Relaxed structures: Pb5STe4

Hydrostatic pressure was applied to Pb5STe4. The atoms and the lattice relaxed at each pressure.

Pb5STe4 (I4/mmm), at 0.5 GPa, relaxed in PBE (VASP):
{"group": "I4/mmm", "cell": {"a": 4.564, "c": 32.136}, "sites": [["Pb", "2a", 0, 0, 0], ["Pb", "4e", 0, 0, 0.2019], ["Pb", "4e", 0, 0, 0.4075], ["S", "2b", 0, 0, 0.5], ["Te", "4e", 0, 0, 0.0996], ["Te", "4e", 0, 0, 0.3028]]}

Pb5STe4 (I4/mmm), at 1 GPa, relaxed in PBE (VASP):
{"group": "I4/mmm", "cell": {"a": 4.547, "c": 32.013}, "sites": [["Pb", "2a", 0, 0, 0], ["Pb", "4e", 0, 0, 0.202], ["Pb", "4e", 0, 0, 0.4075], ["S", "2b", 0, 0, 0.5], ["Te", "4e", 0, 0, 0.0997], ["Te", "4e", 0, 0, 0.303]]}

Pb5STe4 (I4/mmm), at 1.5 GPa, relaxed in PBE (VASP):
{"group": "I4/mmm", "cell": {"a": 4.53, "c": 31.895}, "sites": [["Pb", "2a", 0, 0, 0], ["Pb", "4e", 0, 0, 0.202], ["Pb", "4e", 0, 0, 0.4074], ["S", "2b", 0, 0, 0.5], ["Te", "4e", 0, 0, 0.0998], ["Te", "4e", 0, 0, 0.3031]]}

Pb5STe4 (I4/mmm), at 2 GPa, relaxed in PBE (VASP):
{"group": "I4/mmm", "cell": {"a": 4.514, "c": 31.785}, "sites": [["Pb", "2a", 0, 0, 0], ["Pb", "4e", 0, 0, 0.2021], ["Pb", "4e", 0, 0, 0.4074], ["S", "2b", 0, 0, 0.5], ["Te", "4e", 0, 0, 0.0999], ["Te", "4e", 0, 0, 0.3032]]}
